Relaxed structures: TaNbO5

In TaNbO5, one O atom in 20 (site 1 of 6) was replaced by H or Cl. All runs used one cell of 28 atoms, in which the atoms and the lattice relaxed.

TaNbO5 (C2), relaxed in r2SCAN:
{"group": "C2", "cell": {"a": 12.811, "b": 4.878, "c": 5.551, "beta": 104.09}, "sites": [["Nb", "4c", 0.1394, 0.2464, 0.0077], ["O", "2a", 0, 0.1023, 0], ["O", "2b", 0, 0.8938, 0.5], ["O", "4c", 0.11, 0.4453, 0.7246], ["O", "4c", 0.1104, 0.5535, 0.2249], ["O", "4c", 0.2042, 0.9293, 0.8764], ["O", "4c", 0.206, 0.0699, 0.3794], ["Ta", "4c", 0.1412, 0.7574, 0.5106]]}

TaNbO5 (C2), relaxed in r2SCAN+D3(BJ):
{"group": "C2", "cell": {"a": 12.781, "b": 4.86, "c": 5.531, "beta": 104.47}, "sites": [["Nb", "4c", 0.1389, 0.2461, 0.506], ["O", "2a", 0, 0.8977, 0], ["O", "2b", 0, 0.0984, 0.5], ["O", "4c", 0.1089, 0.4435, 0.22], ["O", "4c", 0.1094, 0.5552, 0.7206], ["O", "4c", 0.2044, 0.9281, 0.3766], ["O", "4c", 0.2062, 0.0711, 0.8792], ["Ta", "4c", 0.1408, 0.7579, 0.009]]}

H substituting for O (site 1 of 6) in TaNbO5 (C2), 1 in 20, spin-polarized, relaxed in r2SCAN:
28
Lattice="6.4619 2.4439 0.0419 -1.3653 4.8679 5.3672 -1.3799 -4.8691 5.3646" pbc="T T T"
H 2.112 -0.38 2.011
Nb 4.015 3.596 2.648
Nb 1.109 1.238 2.784
O 5.732 2.95 2.785
O 2.967 2.105 3.397
O 0.419 -2.156 3.888
O 0.375 2.752 3.867
O 3.938 -0.275 4.156
O 3.953 4.632 4.199
O 1.443 0.34 4.721
O 1.442 5.23 4.757
Ta 3.284 1.243 5.312
Ta 3.319 6.119 5.31
Ta 0.435 -1.197 5.448
O 5.08 1.883 5.432
Ta 0.443 3.698 5.397
O -1.373 4.358 5.405
O 2.262 -2.08 6.026
O 2.238 2.79 6.06
O -0.196 -2.759 6.559
O -0.243 2.232 6.608
O 3.265 0.267 6.858
O 3.211 5.123 6.888
O 0.719 -0.315 7.388
Nb 2.731 3.602 8.004
O -2.013 0.475 8.077
Nb -0.202 1.227 8.113
O 1.59 2.106 8.736

H substituting for O (site 1 of 6) in TaNbO5 (C2), 1 in 20, spin-polarized, relaxed in PBEsol:
28
Lattice="6.4639 2.434 0.0706 -1.3483 4.8656 5.3423 -1.35 -4.866 5.3423" pbc="T T T"
H 2.119 -0.362 2.022
Nb 4.007 3.599 2.631
Nb 1.071 1.262 2.836
O 5.776 2.945 2.785
O 2.955 2.092 3.364
O 0.454 -2.188 3.917
O 0.391 2.732 3.878
O 3.95 -0.264 4.123
O 3.971 4.622 4.164
O 1.46 0.339 4.708
O 1.472 5.217 4.773
Ta 3.315 1.232 5.28
Ta 3.328 6.134 5.282
O 5.11 1.878 5.422
Ta 0.454 3.701 5.445
O -1.35 4.352 5.379
Ta 0.453 -1.187 5.467
O 2.284 -2.082 6.009
O 2.274 2.772 6.025
O -0.177 -2.738 6.579
O -0.191 2.251 6.631
O 3.299 0.237 6.826
O 3.242 5.108 6.847
O 0.782 -0.337 7.387
O -1.967 0.465 8.006
Nb 2.772 3.58 7.951
Nb -0.176 1.208 8.139
O 1.642 2.1 8.699

H substituting for O (site 1 of 6) in TaNbO5 (C2), 1 in 20, spin-polarized, relaxed in r2SCAN+D3(BJ):
28
Lattice="6.4479 2.4356 0.0213 -1.377 4.8455 5.3422 -1.3951 -4.8492 5.3411" pbc="T T T"
H 2.104 -0.385 1.995
Nb 4.002 3.579 2.63
Nb 1.098 1.225 2.752
O 5.716 2.918 2.751
O 2.946 2.091 3.367
O 0.397 -2.137 3.844
O 0.356 2.744 3.82
O 3.923 -0.28 4.147
O 3.942 4.601 4.187
O 1.427 0.344 4.692
O 1.431 5.212 4.727
Ta 3.262 1.239 5.283
Ta 3.3 6.096 5.279
Ta 0.412 -1.187 5.412
O 5.051 1.897 5.39
Ta 0.423 3.682 5.355
O -1.384 4.357 5.38
O 2.235 -2.063 5.989
O 2.211 2.785 6.022
O -0.223 -2.759 6.5
O -0.27 2.212 6.549
O 3.245 0.276 6.837
O 3.189 5.112 6.863
O 0.7 -0.322 7.349
O -2.033 0.453 8.041
Nb 2.702 3.585 7.961
Nb -0.233 1.22 8.063
O 1.557 2.093 8.684

Cl substituting for O (site 1 of 6) in TaNbO5 (C2), 1 in 20, relaxed in r2SCAN:
28
Lattice="6.4344 2.4036 0.1102 -1.4327 5.1234 5.5928 -1.2955 -4.844 5.3739" pbc="T T T"
Cl 1.965 -0.425 2.264
Nb 3.909 3.811 2.82
O 5.675 3.074 2.941
Nb 0.904 1.601 2.977
O 2.86 2.23 3.514
O 0.21 3.025 3.936
O 0.546 -2.198 3.977
O 4.025 -0.222 4.237
O 3.868 4.784 4.329
O 1.408 0.481 4.844
O 1.416 5.356 5.044
O -1.336 -0.489 5.389
Ta 3.251 1.4 5.424
Ta 0.474 -1.16 5.455
Ta 0.324 3.803 5.614
O -1.426 4.508 5.588
Ta 3.138 6.358 5.592
O 2.311 -2.094 6.103
O 2.298 2.891 6.176
O -0.241 -2.573 6.678
O -0.181 2.307 6.763
O 3.271 0.346 6.957
O 3.248 5.295 7.118
O 0.775 -0.211 7.545
O -1.884 0.715 8.289
Nb -0.067 1.334 8.359
Nb 2.839 3.851 8.385
O 1.668 2.312 8.976

Cl substituting for O (site 1 of 6) in TaNbO5 (C2), 1 in 20, relaxed in PBEsol:
28
Lattice="6.4288 2.4085 0.1186 -1.4125 5.1047 5.5512 -1.2874 -4.8527 5.3554" pbc="T T T"
Cl 1.962 -0.437 2.282
Nb 3.909 3.797 2.782
O 5.672 3.066 2.931
Nb 0.906 1.583 2.972
O 2.858 2.224 3.492
O 0.209 3.015 3.915
O 0.572 -2.214 3.972
O 4.018 -0.213 4.205
O 3.865 4.791 4.289
O 1.412 0.481 4.825
O 1.431 5.346 5.021
O -1.32 -0.508 5.364
Ta 3.263 1.388 5.382
Ta 0.491 -1.163 5.456
Ta 3.167 6.346 5.539
Ta 0.358 3.791 5.594
O -1.4 4.486 5.567
O 2.322 -2.094 6.091
O 2.31 2.89 6.156
O -0.225 -2.588 6.658
O -0.151 2.294 6.748
O 3.276 0.326 6.913
O 3.261 5.268 7.064
O 0.787 -0.232 7.502
O -1.861 0.694 8.241
Nb -0.049 1.319 8.338
Nb 2.855 3.826 8.31
O 1.693 2.294 8.919

Cl substituting for O (site 1 of 6) in TaNbO5 (C2), 1 in 20, relaxed in r2SCAN+D3(BJ):
28
Lattice="6.4217 2.3927 0.0845 -1.446 5.0856 5.5449 -1.3098 -4.8329 5.3497" pbc="T T T"
Cl 1.961 -0.435 2.252
Nb 3.899 3.778 2.783
Nb 0.886 1.585 2.932
O 5.655 3.024 2.89
O 2.836 2.208 3.474
O 0.525 -2.196 3.929
O 0.181 3.013 3.872
O 4.007 -0.235 4.22
O 3.855 4.744 4.301
O 1.388 0.476 4.809
O 1.401 5.326 4.989
Ta 0.452 -1.16 5.415
O -1.351 -0.48 5.361
Ta 3.231 1.381 5.38
O -1.434 4.502 5.548
Ta 3.131 6.319 5.535
Ta 0.312 3.78 5.553
O 2.286 -2.087 6.061
O 2.271 2.878 6.133
O -0.269 -2.597 6.603
O -0.208 2.272 6.689
O 3.253 0.343 6.922
O 3.231 5.266 7.068
O 0.753 -0.24 7.482
O -1.907 0.665 8.218
Nb -0.101 1.312 8.286
Nb 2.814 3.808 8.31
O 1.638 2.272 8.9
